Computed properties of LaZr3 (P4/mmm)

This crystal was modelled from YZr3 (P4/mmm) by replacing Y by La.

The geometry is from r2SCAN (our DFT code, 500 eV cutoff) under symmetry constraints. Values from PBEsol (our DFT code) follow a separate relaxation.

Computing times, on virtual CPUs of a shared AMD EPYC server
Method | k-points | One run
r2SCAN (our DFT code) | 12×12×4 | 35 s on 1 CPU
PBEsol (our DFT code) | 12×12×4 | 25 s on 1 CPU
r2SCAN-L (VASP) | 12×12×4 | not given
r2SCAN+SOC (our DFT code) | 12×12×4 | 77 s on 1 CPU
HSE06 (our DFT code) | 10×10×3 | 44 s on 2 CPUs
One run is the wall time to compute the 4-atom cell from scratch, at fixed geometry with those k-points, plus any analysis of its bands, orbitals and charges, which differs between methods.

The plasma energy is the unscreened one, from the bands' slopes on the Fermi surface, which was sampled on a fine grid of its own, and not on the k-mesh. It is not the plasmon's energy, which is shifted by transitions between bands. Among metals that have been measured, Drude fits to optical data mostly come within 10% of such values for simple and noble metals. They are up to about 40% lower for transition metals and their compounds, and lower still for strongly correlated ones. The mean over directions is a root mean square. The resistivity is only the part that phonons cause in a perfect, ordered crystal, by the Boltzmann equation with harmonic phonons and no thermal expansion. In tests, half of 74 compounds measured 1.1 to 2 times r2SCAN's value, or 1.2 to 2.1 times PBEsol's, in part from their defects. A quarter measured more, carbides often several times as much, and a few about a third less than was computed. With a mean free path under about 3 nm a real metal's resistivity begins to saturate. That is left out, and may be why PBEsol puts titanium's and vanadium's about 25% high. The mean over directions is the inverse of the mean conductivity, and is near a polycrystal's value.

The crystal is tetragonal, P4/mmm (No. 123), with a = 3.240 Å, c = 9.976 Å. Its sites are La 1a (0, 0, 0); Zr 1b (0, 0, 1/2), 2h (1/2, 1/2, 0.280).

Formation energy (eV/atom): r2SCAN gives 0.120, PBEsol gives 0.100
Volume per atom (Å³): r2SCAN gives 26.18, PBEsol gives 24.51
Resistivity from phonons at 300 K (mean over directions), in μΩ cm: PBEsol gives 58.5
Drude plasma energy (mean over directions), in eV: r2SCAN gives 4.60, PBEsol gives 5.35

It has no band gap in r2SCAN, and the states at the Fermi level are mainly Zr d. It has none in HSE06 either.

At 0 K, r2SCAN finds an imaginary vibration in a supercell of 128 atoms, which may only come from too few k-points, though PBEsol finds no imaginary vibration in a supercell of 128 atoms. In r2SCAN it is unstable against its elements.